Relaxed structures: Sn2GeSiO8

Biaxial strain was applied to Sn2GeSiO8 in the (001) plane. Positive strain is tensile. Indices refer to the conventional cell of the ordered crystal (C2). The atoms and the rest of the lattice relaxed, so that the only stress is the imposed one.

Sn2GeSiO8 (C2), -0.5% biaxial strain in the (001) plane, relaxed in PBEsol (VASP):
{"group": "C2", "cell": {"a": 7.005, "b": 6.993, "c": 7.684, "beta": 90.36}, "sites": [["Ge", "2b", 0, 0.8362, 0.5], ["O", "4c", 0.0058, 0.7146, 0.7006], ["O", "4c", 0.0099, 0.2825, 0.8178], ["O", "4c", 0.1919, 0.0293, 0.0238], ["O", "4c", 0.2061, 0.9778, 0.4734], ["Si", "2a", 0, 0.1609, 0], ["Sn", "4c", 0.1741, 0.4972, 0.7553]]}

Sn2GeSiO8 (C2), -1% biaxial strain in the (001) plane, relaxed in PBEsol (VASP):
{"group": "C2", "cell": {"a": 6.969, "b": 6.957, "c": 7.7, "beta": 90.36}, "sites": [["Ge", "2b", 0, 0.8374, 0.5], ["O", "4c", 0.0048, 0.7162, 0.7008], ["O", "4c", 0.0087, 0.2811, 0.8177], ["O", "4c", 0.1932, 0.0276, 0.0232], ["O", "4c", 0.2074, 0.9795, 0.4737], ["Si", "2a", 0, 0.1595, 0], ["Sn", "4c", 0.1736, 0.4972, 0.7554]]}

Sn2GeSiO8 (C2), -1.5% biaxial strain in the (001) plane, relaxed in PBEsol (VASP):
{"group": "C2", "cell": {"a": 6.934, "b": 6.922, "c": 7.717, "beta": 90.36}, "sites": [["Ge", "2b", 0, 0.8385, 0.5], ["O", "4c", 0.0038, 0.7178, 0.701], ["O", "4c", 0.0076, 0.2797, 0.8176], ["O", "4c", 0.1945, 0.0259, 0.0225], ["O", "4c", 0.2087, 0.9811, 0.474], ["Si", "2a", 0, 0.1582, 0], ["Sn", "4c", 0.1732, 0.4972, 0.7555]]}

Sn2GeSiO8 (C2), -1.5% biaxial strain in the (001) plane, other dimensions held, relaxed in PBEsol (VASP):
{"group": "C2", "cell": {"a": 6.934, "b": 6.922, "c": 7.669, "beta": 90.36}, "sites": [["Ge", "2b", 0, 0.8397, 0.5], ["O", "4c", 0.0029, 0.7183, 0.702], ["O", "4c", 0.0066, 0.2791, 0.8166], ["O", "4c", 0.1948, 0.025, 0.0215], ["O", "4c", 0.209, 0.9819, 0.475], ["Si", "2a", 0, 0.1572, 0], ["Sn", "4c", 0.1719, 0.4972, 0.7555]]}
